Trigonal ZrTeHCl from first principles

ZrTeHCl was derived from ZrTeHI (R3m) by replacing I by Cl.

How was it computed?
Our DFT code relaxed the cell in r2SCAN+D3(BJ), with our DFT code's soft PAW datasets, plane waves to 500 eV, Gaussian smearing of 0.02 eV. A copy was also relaxed with the hybrid HSE06+D3 (VASP) and rVV10 (our DFT code).

Computing times, on virtual CPUs of a shared Intel Xeon server
Method | k-points | One run
r2SCAN+D3(BJ) (our DFT code) | 9×9×9 | 1.7 min on 1 CPU
r2SCAN+D3(BJ) (VASP) | 9×9×9 | not given
rVV10 (our DFT code) | 9×9×9 | 80 s on 1 CPU
r2SCAN (VASP) | 9×9×9 | not given
HSE06+D3 (VASP) | 4×4×4 | not given
DD-RSH-CAM (VASP) | 5×5×5 | not given
RPA@r2SCAN (VASP) | n/a | not given
One run is the wall time to compute the 4-atom cell from scratch, at fixed geometry with those k-points, plus any analysis of its bands, orbitals and charges, which differs between methods. One run of DD-RSH-CAM (VASP) leaves out the run for its permittivity. Semilocal runs correct the energies, forces and stresses of HSE06+D3 (VASP) for a coarse k-mesh, and a single run's time leaves them out. The RPA's time for a cell covers about twenty starts of its program, on the primitive cell and several k-meshes, which count as one run.

Spin-orbit coupling is left out of the properties listed below, though the crystal holds Te. HSE06+D3 (VASP): In tests on layered crystals, this functional mostly had a layer's own lattice within 1%, but put the layers 2 to 3% too far apart. The HSE06+D3 k-mesh is coarse, which can put its gap about 0.1 eV off.

Where are the atoms?
The crystal is trigonal (R3m). Its primitive cell in extended XYZ format, in Å:
4
Lattice="-3.6265 0 0 1.8132 -3.1406 0 1.8132 1.0469 7.0017" pbc="T T T"
H 1.813 -1.047 6.909
Zr 0 -2.094 6.884
Te -1.813 -1.047 1.873
Cl 0 0 5.176

What does the calculation predict?
Property | Method and value
Band gap (eV) | r2SCAN+D3(BJ) gives 1.79, HSE06+D3 gives 2.24, rVV10 gives 1.50
Formation energy (eV/atom) | r2SCAN+D3(BJ) gives −1.302, rVV10 gives −1.145
Volume per atom (Å³) | r2SCAN+D3(BJ) gives 19.94, HSE06+D3 gives 20.15, rVV10 gives 20.40
Bulk modulus (GPa) | rVV10 gives 39
Harmonic-mean electron mass (m_e) | r2SCAN+D3(BJ) gives 0.912, rVV10 gives 0.923
Harmonic-mean hole mass (m_e) | r2SCAN+D3(BJ) gives 0.80, rVV10 gives 0.89

In r2SCAN+D3(BJ) the gap is indirect; the valence edge is mainly Te p and Zr d; the conduction edge is mainly Zr d.

What is known of its stability?
At 0 K, r2SCAN+D3(BJ) finds no imaginary vibration at the zone centre. The RPA's numerical error is about 5 meV per atom in a crystal with a clear gap and 15 in one without, or at times three times that, so it doesn't resolve smaller differences. In RPA@r2SCAN (VASP), at the r2SCAN+D3(BJ) geometry, this crystal's formation energy from the elements is −1.204 eV/atom.